Relaxed structures: RbTlI2

In RbTlI2, one Tl atom in 7 was replaced by Cd, Hg or Pb. All runs used one cell of 28 atoms, in which the atoms and the lattice relaxed.

RbTlI2 (R3m), relaxed in r2SCAN+rVV10:
{"group": "R3m", "cell": {"a": 4.908, "c": 26.1}, "sites": [["I", "3a", 0, 0, 0.5797], ["I", "3a", 0, 0, 0.7551], ["Rb", "3a", 0, 0, 0.0002], ["Tl", "3a", 0, 0, 0.1678]]}

Cd substituting for Tl in RbTlI2 (R3m), 1 in 7, spin-polarized, relaxed in HSE06:
{"group": "R3", "cell": {"a": 13.293, "c": 26.198}, "sites": [["Cd", "3a", 0, 0, 0.311], ["I", "3a", 0, 0, 0.7231], ["I", "3a", 0, 0, 0.8971], ["I", "9b", 0.0455, 0.8173, 0.3865], ["I", "9b", 0.0486, 0.8099, 0.5641], ["I", "9b", 0.1433, 0.4281, 0.7234], ["I", "9b", 0.1481, 0.4346, 0.9004], ["Rb", "3a", 0, 0, 0.144], ["Rb", "9b", 0.046, 0.8067, 0.8091], ["Rb", "9b", 0.1425, 0.4277, 0.1431], ["Tl", "9b", 0.0497, 0.81, 0.9774], ["Tl", "9b", 0.1423, 0.4261, 0.3111]]}

Cd substituting for Tl in RbTlI2 (R3m), 1 in 7, spin-polarized, relaxed in PBEsol:
{"group": "R3", "cell": {"a": 12.954, "c": 25.485}, "sites": [["Cd", "3a", 0, 0, 0.4526], ["I", "3a", 0, 0, 0.0406], ["I", "3a", 0, 0, 0.8648], ["I", "9b", 0.0448, 0.8179, 0.5284], ["I", "9b", 0.0478, 0.8099, 0.7084], ["I", "9b", 0.1431, 0.4283, 0.8652], ["I", "9b", 0.1496, 0.4355, 0.0441], ["Rb", "3a", 0, 0, 0.2864], ["Rb", "9b", 0.0453, 0.8056, 0.9518], ["Rb", "9b", 0.1418, 0.4274, 0.2864], ["Tl", "9b", 0.0489, 0.8098, 0.1203], ["Tl", "9b", 0.1422, 0.426, 0.454]]}

Cd substituting for Tl in RbTlI2 (R3m), 1 in 7, spin-polarized, relaxed in r2SCAN:
{"group": "R3", "cell": {"a": 13.18, "c": 26.096}, "sites": [["Cd", "3a", 0, 0, 0.3106], ["I", "3a", 0, 0, 0.7227], ["I", "3a", 0, 0, 0.8972], ["I", "9b", 0.0452, 0.8174, 0.3863], ["I", "9b", 0.0484, 0.8101, 0.5646], ["I", "9b", 0.1432, 0.4282, 0.723], ["I", "9b", 0.1486, 0.4348, 0.9005], ["Rb", "3a", 0, 0, 0.1438], ["Rb", "9b", 0.0457, 0.8061, 0.8091], ["Rb", "9b", 0.1421, 0.4275, 0.1434], ["Tl", "9b", 0.0493, 0.8099, 0.9773], ["Tl", "9b", 0.1424, 0.4261, 0.311]]}

Cd substituting for Tl in RbTlI2 (R3m), 1 in 7, spin-polarized, relaxed in r2SCAN+rVV10:
{"group": "R3", "cell": {"a": 12.957, "c": 25.915}, "sites": [["Cd", "3a", 0, 0, 0.6901], ["I", "3a", 0, 0, 0.1032], ["I", "3a", 0, 0, 0.2772], ["I", "9b", 0.0474, 0.2316, 0.7664], ["I", "9b", 0.0482, 0.2384, 0.9437], ["I", "9b", 0.1436, 0.7148, 0.1019], ["I", "9b", 0.1506, 0.7114, 0.28], ["Rb", "3a", 0, 0, 0.8566], ["Rb", "9b", 0.0478, 0.2395, 0.5229], ["Rb", "9b", 0.1386, 0.7118, 0.8577], ["Tl", "9b", 0.0497, 0.2406, 0.3556], ["Tl", "9b", 0.1431, 0.7154, 0.6894]]}

Hg substituting for Tl in RbTlI2 (R3m), 1 in 7, spin-polarized, relaxed in HSE06:
{"group": "R3", "cell": {"a": 13.297, "c": 26.178}, "sites": [["Hg", "3a", 0, 0, 0.3081], ["I", "3a", 0, 0, 0.723], ["I", "3a", 0, 0, 0.8971], ["I", "9b", 0.0457, 0.8163, 0.3866], ["I", "9b", 0.0485, 0.8099, 0.5642], ["I", "9b", 0.1431, 0.428, 0.7236], ["I", "9b", 0.1489, 0.4355, 0.9007], ["Rb", "3a", 0, 0, 0.144], ["Rb", "9b", 0.0457, 0.8066, 0.8091], ["Rb", "9b", 0.1431, 0.4284, 0.1429], ["Tl", "9b", 0.0493, 0.8093, 0.9778], ["Tl", "9b", 0.1427, 0.4258, 0.3113]]}

Hg substituting for Tl in RbTlI2 (R3m), 1 in 7, spin-polarized, relaxed in PBEsol:
{"group": "R3", "cell": {"a": 12.96, "c": 25.474}, "sites": [["Hg", "3a", 0, 0, 0.3085], ["I", "3a", 0, 0, 0.7223], ["I", "3a", 0, 0, 0.8977], ["I", "9b", 0.0451, 0.817, 0.3854], ["I", "9b", 0.0481, 0.8101, 0.5654], ["I", "9b", 0.1433, 0.4285, 0.7225], ["I", "9b", 0.1483, 0.4346, 0.9013], ["Rb", "3a", 0, 0, 0.1443], ["Rb", "9b", 0.0453, 0.8056, 0.809], ["Rb", "9b", 0.1425, 0.4281, 0.1432], ["Tl", "9b", 0.0487, 0.8098, 0.9776], ["Tl", "9b", 0.1426, 0.4264, 0.3113]]}

Hg substituting for Tl in RbTlI2 (R3m), 1 in 7, spin-polarized, relaxed in r2SCAN:
{"group": "R3", "cell": {"a": 13.186, "c": 26.083}, "sites": [["Hg", "3a", 0, 0, 0.3082], ["I", "3a", 0, 0, 0.7226], ["I", "3a", 0, 0, 0.8973], ["I", "9b", 0.0456, 0.8161, 0.3865], ["I", "9b", 0.0483, 0.8101, 0.5647], ["I", "9b", 0.1433, 0.4284, 0.7231], ["I", "9b", 0.1481, 0.4342, 0.9004], ["Rb", "3a", 0, 0, 0.1441], ["Rb", "9b", 0.0455, 0.8063, 0.8092], ["Rb", "9b", 0.1428, 0.4282, 0.1432], ["Tl", "9b", 0.0488, 0.8096, 0.9776], ["Tl", "9b", 0.1426, 0.4262, 0.3112]]}

Hg substituting for Tl in RbTlI2 (R3m), 1 in 7, spin-polarized, relaxed in r2SCAN+rVV10:
{"group": "R3", "cell": {"a": 12.96, "c": 25.91}, "sites": [["Hg", "3a", 0, 0, 0.3085], ["I", "3a", 0, 0, 0.7229], ["I", "3a", 0, 0, 0.897], ["I", "9b", 0.0451, 0.8166, 0.3866], ["I", "9b", 0.0483, 0.8103, 0.5647], ["I", "9b", 0.1434, 0.4284, 0.7231], ["I", "9b", 0.1484, 0.4345, 0.9002], ["Rb", "3a", 0, 0, 0.1438], ["Rb", "9b", 0.0453, 0.8055, 0.8092], ["Rb", "9b", 0.1422, 0.4277, 0.1435], ["Tl", "9b", 0.0486, 0.8096, 0.9774], ["Tl", "9b", 0.1427, 0.4261, 0.3112]]}

Pb substituting for Tl in RbTlI2 (R3m), 1 in 7, spin-polarized, relaxed in HSE06:
{"group": "R3", "cell": {"a": 13.513, "c": 25.713}, "sites": [["I", "3a", 0, 0, 0.1036], ["I", "3a", 0, 0, 0.2756], ["I", "9b", 0.0436, 0.2338, 0.9409], ["I", "9b", 0.0482, 0.2439, 0.7617], ["I", "9b", 0.14, 0.7156, 0.2843], ["I", "9b", 0.1406, 0.7098, 0.1046], ["Pb", "3a", 0, 0, 0.6916], ["Rb", "3a", 0, 0, 0.8486], ["Rb", "9b", 0.0449, 0.2326, 0.5271], ["Rb", "9b", 0.142, 0.7157, 0.8574], ["Tl", "9b", 0.0418, 0.2319, 0.3557], ["Tl", "9b", 0.145, 0.7096, 0.6883]]}

Pb substituting for Tl in RbTlI2 (R3m), 1 in 7, spin-polarized, relaxed in PBEsol:
{"group": "R3", "cell": {"a": 13.193, "c": 24.921}, "sites": [["I", "3a", 0, 0, 0.7231], ["I", "3a", 0, 0, 0.897], ["I", "9b", 0.0434, 0.8068, 0.5642], ["I", "9b", 0.0471, 0.8112, 0.3821], ["I", "9b", 0.1418, 0.4314, 0.7235], ["I", "9b", 0.144, 0.4299, 0.9052], ["Pb", "3a", 0, 0, 0.3097], ["Rb", "3a", 0, 0, 0.1469], ["Rb", "9b", 0.0488, 0.8075, 0.8091], ["Rb", "9b", 0.1437, 0.432, 0.1416], ["Tl", "9b", 0.0432, 0.811, 0.9777], ["Tl", "9b", 0.1432, 0.4338, 0.3112]]}

Pb substituting for Tl in RbTlI2 (R3m), 1 in 7, spin-polarized, relaxed in r2SCAN:
{"group": "R3", "cell": {"a": 13.417, "c": 25.566}, "sites": [["I", "3a", 0, 0, 0.6753], ["I", "3a", 0, 0, 0.8469], ["I", "9b", 0.0428, 0.2326, 0.513], ["I", "9b", 0.0475, 0.2444, 0.3333], ["I", "9b", 0.1384, 0.7157, 0.8557], ["I", "9b", 0.1398, 0.7084, 0.6754], ["Pb", "3a", 0, 0, 0.2619], ["Rb", "3a", 0, 0, 0.4198], ["Rb", "9b", 0.0441, 0.2324, 0.0984], ["Rb", "9b", 0.142, 0.7168, 0.4286], ["Tl", "9b", 0.04, 0.2304, 0.927], ["Tl", "9b", 0.1448, 0.7085, 0.2605]]}
